Relaxed structures: VPt4Pd2

Films of VPt4Pd2 with (110) faces were cut to different thicknesses. Each has the bulk's composition, and bare surfaces. Indices refer to the conventional cell of the ordered crystal (C2/m). The in-plane lattice was held at the bulk's, and all atoms relaxed.

The (110) surface of VPt4Pd2 (C2/m), 3.5 Å film, relaxed in r2SCAN:
7
Lattice="6.1728 0 0 -0.6373 4.7349 0 0 0 16.0469" pbc="T T F"
Pd 0.312 1.335 6.765
Pt 3.796 4.403 6.841
Pt 3.376 1.977 7.835
V 5.535 3.145 8.023
Pt 1.522 4.313 8.212
Pt 1.102 1.887 9.206
Pd 5.223 0.22 9.282

The (110) surface of VPt4Pd2 (C2/m), 3.5 Å film, relaxed in PBEsol:
7
Lattice="6.1395 0 0 -0.6339 4.7012 0 0 0 16.0469" pbc="T T F"
Pd 0.367 1.244 6.841
Pt 3.763 4.372 6.803
Pt 3.317 1.976 7.804
V 5.506 3.123 8.023
Pt 1.555 4.269 8.243
Pd 5.139 0.3 9.206
Pt 1.109 1.873 9.244

The (110) surface of VPt4Pd2 (C2/m), 7.0 Å film, relaxed in r2SCAN:
14
Lattice="6.1728 0 0 -0.6373 4.7349 0 0 0 19.5613" pbc="T T F"
Pt 3.772 4.412 6.744
Pd 0.335 1.433 7.007
Pt 3.088 1.921 7.411
V 5.259 3.21 8.126
Pt 1.449 4.095 8.07
Pd 4.924 0.795 9.171
Pt 1.315 1.674 9.55
Pt 3.584 3.027 10.011
Pd -0.026 3.906 10.391
V 5.812 1.49 11.435
Pt 3.449 0.605 11.491
Pt 1.81 2.78 12.151
Pd 4.563 3.267 12.555
Pt 1.126 0.289 12.817

The (110) surface of VPt4Pd2 (C2/m), 7.0 Å film, relaxed in PBEsol:
14
Lattice="6.1395 0 0 -0.6339 4.7012 0 0 0 19.5613" pbc="T T F"
Pt 3.771 4.366 6.755
Pd 0.39 1.334 7.04
Pt 3.085 1.898 7.443
V 5.292 3.171 8.127
Pt 1.516 4.075 8.142
Pd 4.901 0.773 9.157
Pt 1.291 1.674 9.563
Pt 3.58 2.993 9.998
Pd -0.03 3.894 10.405
Pt 3.356 0.591 11.419
V 5.719 1.495 11.434
Pt 1.787 2.768 12.118
Pd 4.482 3.333 12.522
Pt 1.101 0.301 12.806

The (110) surface of VPt4Pd2 (C2/m), 10.5 Å film, relaxed in r2SCAN:
21
Lattice="6.1728 0 0 -0.6373 4.7349 0 0 0 23.0756" pbc="T T F"
Pt 3.813 4.366 6.739
Pd 0.404 1.368 6.956
Pt 3.103 1.913 7.421
V 5.37 3.166 8.115
Pt 1.533 4.165 8.176
Pd 4.968 0.723 9.104
Pt 1.218 1.779 9.512
Pt 3.698 2.91 10.014
Pd -0.054 4.01 10.505
Pt 3.11 0.427 11.046
V 5.535 1.555 11.538
Pt 1.788 2.683 12.03
Pd 4.315 3.835 12.571
Pt 1.2 0.2 13.062
Pt 3.68 1.331 13.563
Pd -0.069 2.387 13.972
Pt 2.728 3.68 14.899
V 5.064 4.679 14.961
Pt 1.795 1.197 15.655
Pd 4.494 1.742 16.12
Pt 0.448 3.479 16.337

The (110) surface of VPt4Pd2 (C2/m), 10.5 Å film, relaxed in PBEsol:
21
Lattice="6.1395 0 0 -0.6339 4.7012 0 0 0 23.0756" pbc="T T F"
Pt 3.798 4.343 6.754
Pd 0.466 1.249 7.021
Pt 3.104 1.91 7.461
V 5.392 3.144 8.13
Pt 1.615 4.158 8.282
Pd 4.946 0.716 9.109
Pt 1.206 1.783 9.537
Pt 3.684 2.894 10.016
Pd -0.052 3.989 10.519
Pt 3.089 0.423 11.038
V 5.506 1.544 11.538
Pt 1.783 2.665 12.038
Pd 4.29 3.8 12.557
Pt 1.187 0.194 13.06
Pt 3.666 1.305 13.538
Pd -0.074 2.372 13.966
Pt 2.623 3.631 14.793
V 4.986 4.646 14.945
Pt 1.768 1.178 15.615
Pd 4.406 1.839 16.055
Pt 0.44 3.447 16.321
